Relaxed structures: ScMn2Ga4

In ScMn2Ga4, every Ga atom was replaced by Al, Zn, Ge or In. Each began in the structure of ScMn2Ga4, and the atoms and the lattice relaxed within its symmetry.

ScMn2Ga4 (I4/mmm), spin-polarized, relaxed in HISS (doubtful):
{"group": "I4/mmm", "cell": {"a": 6.583, "c": 5.493}, "sites": [["Ga", "8h", 0.1984, 0.1984, 0.5], ["Mn", "4d", 0, 0.5, 0.25], ["Sc", "2a", 0, 0, 0]]}

ScMn2Al4 (I4/mmm), spin-polarized, relaxed in r2SCAN+rVV10:
{"group": "I4/mmm", "cell": {"a": 6.482, "c": 5.14}, "sites": [["Al", "8h", 0.1986, 0.1986, 0.5], ["Mn", "4d", 0, 0.5, 0.25], ["Sc", "2a", 0, 0, 0]]}

ScMn2Zn4 (I4/mmm), spin-polarized, not the ground state, relaxed in PBEsol (doubtful: two programs disagree under PBEsol):
{"group": "I4/mmm", "cell": {"a": 6.396, "c": 4.874}, "sites": [["Mn", "4d", 0, 0.5, 0.25], ["Sc", "2a", 0, 0, 0], ["Zn", "8h", 0.195, 0.195, 0.5]]}

ScMn2Zn4 (I4/mmm), spin-polarized, not the ground state, relaxed in r2SCAN+rVV10:
{"group": "I4/mmm", "cell": {"a": 6.45, "c": 5.159}, "sites": [["Mn", "4d", 0, 0.5, 0.25], ["Sc", "2a", 0, 0, 0], ["Zn", "8h", 0.1943, 0.1943, 0.5]]}

ScMn2Zn4 (I4/mmm), spin-polarized, not the ground state, relaxed in HISS:
{"group": "I4/mmm", "cell": {"a": 6.597, "c": 5.348}, "sites": [["Mn", "4d", 0, 0.5, 0.25], ["Sc", "2a", 0, 0, 0], ["Zn", "8h", 0.1927, 0.1927, 0.5]]}

ScMn2Ge4 (I4/mmm), spin-polarized, unstable to distortion according to a learned potential, relaxed in PBEsol (doubtful: two programs disagree under PBEsol):
{"group": "I4/mmm", "cell": {"a": 6.409, "c": 5.2}, "sites": [["Ge", "8h", 0.2013, 0.2013, 0.5], ["Mn", "4d", 0, 0.5, 0.25], ["Sc", "2a", 0, 0, 0]]}

ScMn2Ge4 (I4/mmm), spin-polarized, unstable to distortion according to a learned potential, relaxed in r2SCAN+rVV10:
{"group": "I4/mmm", "cell": {"a": 6.504, "c": 5.379}, "sites": [["Ge", "8h", 0.2003, 0.2003, 0.5], ["Mn", "4d", 0, 0.5, 0.25], ["Sc", "2a", 0, 0, 0]]}

ScMn2Ge4 (I4/mmm), spin-polarized, unstable to distortion according to a learned potential, relaxed in HISS:
{"group": "I4/mmm", "cell": {"a": 6.629, "c": 5.634}, "sites": [["Ge", "8h", 0.1973, 0.1973, 0.5], ["Mn", "4d", 0, 0.5, 0.25], ["Sc", "2a", 0, 0, 0]]}

ScMn2In4 (I4/mmm), spin-polarized, relaxed in PBEsol (doubtful: two programs disagree under PBEsol):
{"group": "I4/mmm", "cell": {"a": 6.97, "c": 5.521}, "sites": [["In", "8h", 0.2055, 0.2055, 0.5], ["Mn", "4d", 0, 0.5, 0.25], ["Sc", "2a", 0, 0, 0]]}

ScMn2In4 (I4/mmm), spin-polarized, relaxed in r2SCAN+rVV10:
{"group": "I4/mmm", "cell": {"a": 7.103, "c": 5.631}, "sites": [["In", "8h", 0.2045, 0.2045, 0.5], ["Mn", "4d", 0, 0.5, 0.25], ["Sc", "2a", 0, 0, 0]]}

ScMn2In4 (I4/mmm), spin-polarized, relaxed in HSE06:
{"group": "I4/mmm", "cell": {"a": 7.221, "c": 5.854}, "sites": [["In", "8h", 0.2053, 0.2053, 0.5], ["Mn", "4d", 0, 0.5, 0.25], ["Sc", "2a", 0, 0, 0]]}

ScMn2In4 (I4/mmm), spin-polarized, relaxed in HISS:
{"group": "I4/mmm", "cell": {"a": 7.217, "c": 5.902}, "sites": [["In", "8h", 0.205, 0.205, 0.5], ["Mn", "4d", 0, 0.5, 0.25], ["Sc", "2a", 0, 0, 0]]}

ScMn2Al4 (I4/mmm), held on the lattice of ScMn2Ga4, spin-polarized, relaxed in r2SCAN:
{"group": "I4/mmm", "cell": {"a": 6.459, "c": 5.225}, "sites": [["Al", "8h", 0.1987, 0.1987, 0.5], ["Mn", "4d", 0, 0.5, 0.25], ["Sc", "2a", 0, 0, 0]]}

ScMn2Al4 (I4/mmm), held on the lattice of ScMn2Ga4, spin-polarized, relaxed in PBEsol:
{"group": "I4/mmm", "cell": {"a": 6.29, "c": 5.094}, "sites": [["Al", "8h", 0.2002, 0.2002, 0.5], ["Mn", "4d", 0, 0.5, 0.25], ["Sc", "2a", 0, 0, 0]]}

ScMn2Al4 (I4/mmm), held on the lattice of ScMn2Ga4, spin-polarized, relaxed in r2SCAN+rVV10:
{"group": "I4/mmm", "cell": {"a": 6.426, "c": 5.181}, "sites": [["Al", "8h", 0.1988, 0.1988, 0.5], ["Mn", "4d", 0, 0.5, 0.25], ["Sc", "2a", 0, 0, 0]]}

ScMn2Al4 (I4/mmm), held on the lattice of ScMn2Ga4, spin-polarized, relaxed in HISS (doubtful):
{"group": "I4/mmm", "cell": {"a": 6.583, "c": 5.493}, "sites": [["Al", "8h", 0.1993, 0.1993, 0.5], ["Mn", "4d", 0, 0.5, 0.25], ["Sc", "2a", 0, 0, 0]]}
